Crystal record: Na2AlBO4 (I-4)

Na2AlBO4 was modelled from Ag2AlBO4 (I-4) by replacing Ag by Na.

r2SCAN: meta-GGA DFT (VASP), gave the structure
HSE06: hybrid DFT (VASP), at the r2SCAN geometry
PBEsol: plane-wave DFT (GPAW), relaxed for itself
RPA@r2SCAN: random-phase approximation (VASP), at the r2SCAN geometry

Computing times, on virtual CPUs of a shared Intel Xeon server
Method | k-points | One run
r2SCAN (VASP) | 10×10×10 | not given
r2SCAN (GPAW) | 10×10×10 | 4.2 min on 6 CPUs
PBEsol (GPAW) | 10×10×10 | 3 min on 4 CPUs
TPSS (VASP) | 10×10×10 | not given
HSE06 (VASP) | 6×6×6 | not given
RPA@r2SCAN (VASP) | n/a | not given
HSE06+BSE (VASP) | 8×8×8 | not given
One run is the wall time to compute the 8-atom cell from scratch, at fixed geometry with those k-points, plus any analysis of its bands, orbitals and charges, which differs between methods. The time of a method with +BSE in its name includes its semilocal bands and screening, but not the run whose gap it borrows. The RPA's time for a cell covers about twenty starts of its program, on the primitive cell and several k-meshes, which count as one run.

The RPA's numerical error is about 5 meV per atom in a crystal with a clear gap and 15 in one without, or at times three times that, so it doesn't resolve smaller differences.

The crystal is tetragonal (I-4). Its primitive cell in extended XYZ format, in Å:
8
Lattice="-2.4278 2.4278 3.4829 2.4278 -2.4278 3.4829 2.4278 2.4278 -3.4829" pbc="T T T"
B 0 2.428 1.741
O 1.354 -0.632 4.402
O 1.796 1.074 -0.919
O 1.074 3.06 0.919
O 0.632 1.354 2.564
Al 0 0 3.483
Na 0 0 0
Na 2.428 0 1.741

Na has 4 O at 2.29 to 2.39 Å; Al has 4 O at 1.75 Å; B has 4 O at 1.49 Å.

Method | Band gap (eV) | Formation energy (eV/atom) | Volume per atom (Å³) | Harmonic-mean electron mass (m_e)
r2SCAN | 5.52 | −2.625 | 10.26 | 0.474
HSE06 | 6.56 | n/a | n/a | n/a
PBEsol | 4.58 | −2.397 | 10.42 | 0.459
RPA@r2SCAN | n/a | −2.651 | n/a | n/a

In r2SCAN the gap is indirect; the valence edge is mainly O p; the conduction edge is mainly Na s and O s. Excitons were added by the Bethe-Salpeter equation (HSE06+BSE, in VASP), on r2SCAN bands moved rigidly to the gap of HSE06. In tests, such excitons' binding energies lay 10 to 90% above those of published calculations. The ions are held still. In a polar crystal their screening weakens the real binding, at times severalfold if it is well under 1 eV. The equation's k-mesh and limited bands can put its refractive index 5% off, or 10% near the absorption edge. HSE06's gap is often 1 to 3 eV too narrow in a wide-gap crystal, and about 1 eV in a thin film, which puts the excitons too low by as much, and an index up to 15% too high. In HSE06+BSE, the lowest direct exciton's binding energy is 1.04 eV and the mean refractive index at 589 nm is 1.65. The binding energy counts from the smallest direct gap, and that exciton is dark or weak.

At 0 K, the machine-learned potential SevenNet-l3i5 finds no imaginary vibration in a supercell of 64 atoms.